Relaxed structures: HfO2

Biaxial strain was applied to HfO2 in the (001) plane. Positive strain is tensile. The atoms and the rest of the lattice relaxed, so that the only stress is the imposed one.

HfO2 (Pca21), -1% biaxial strain in the (001) plane, relaxed in r2SCAN:
{"group": "Pca2_1", "cell": {"a": 5.194, "b": 4.98, "c": 5.091}, "sites": [["Hf", "4a", 0.0329, 0.232, 0.9995], ["O", "4a", 0.1315, 0.4277, 0.3622], ["O", "4a", 0.2355, 0.9583, 0.7496]]}

HfO2 (Pca21), -1% biaxial strain in the (001) plane, relaxed in PBEsol:
{"group": "Pca2_1", "cell": {"a": 5.176, "b": 4.967, "c": 5.075}, "sites": [["Hf", "4a", 0.0333, 0.2315, 0.9986], ["O", "4a", 0.1307, 0.4265, 0.3625], ["O", "4a", 0.2365, 0.9572, 0.7502]]}

HfO2 (Pca21), -2% biaxial strain in the (001) plane, relaxed in r2SCAN:
{"group": "Pca2_1", "cell": {"a": 5.142, "b": 4.93, "c": 5.125}, "sites": [["Hf", "4a", 0.0334, 0.231, 0.9988], ["O", "4a", 0.1297, 0.4254, 0.3637], ["O", "4a", 0.2382, 0.9556, 0.7488]]}

HfO2 (Pca21), -2% biaxial strain in the (001) plane, relaxed in PBEsol:
{"group": "Pca2_1", "cell": {"a": 5.124, "b": 4.917, "c": 5.111}, "sites": [["Hf", "4a", 0.0338, 0.2306, 0.9981], ["O", "4a", 0.129, 0.4245, 0.3635], ["O", "4a", 0.2387, 0.9547, 0.7496]]}

HfO2 (Pca21), -3% biaxial strain in the (001) plane, relaxed in r2SCAN:
{"group": "Pca2_1", "cell": {"a": 5.089, "b": 4.88, "c": 5.161}, "sites": [["Hf", "4a", 0.0338, 0.23, 0.9981], ["O", "4a", 0.1275, 0.4229, 0.3654], ["O", "4a", 0.2405, 0.9529, 0.7478]]}

HfO2 (Pca21), -3% biaxial strain in the (001) plane, relaxed in PBEsol:
{"group": "Pca2_1", "cell": {"a": 5.071, "b": 4.867, "c": 5.149}, "sites": [["Hf", "4a", 0.0343, 0.2296, 0.9976], ["O", "4a", 0.1267, 0.422, 0.3651], ["O", "4a", 0.2409, 0.9521, 0.7486]]}

HfO2 (Pca21), -3% biaxial strain in the (001) plane, other dimensions held, relaxed in r2SCAN:
{"group": "Pca2_1", "cell": {"a": 5.089, "b": 4.88, "c": 5.06}, "sites": [["Hf", "4a", 0.0337, 0.2299, 0.9961], ["O", "4a", 0.1241, 0.4194, 0.3693], ["O", "4a", 0.242, 0.9518, 0.7458]]}

HfO2 (Pca21), -3% biaxial strain in the (001) plane, other dimensions held, relaxed in PBEsol:
{"group": "Pca2_1", "cell": {"a": 5.071, "b": 4.867, "c": 5.041}, "sites": [["Hf", "4a", 0.0343, 0.2295, 0.9952], ["O", "4a", 0.1226, 0.4178, 0.37], ["O", "4a", 0.2426, 0.9509, 0.7461]]}
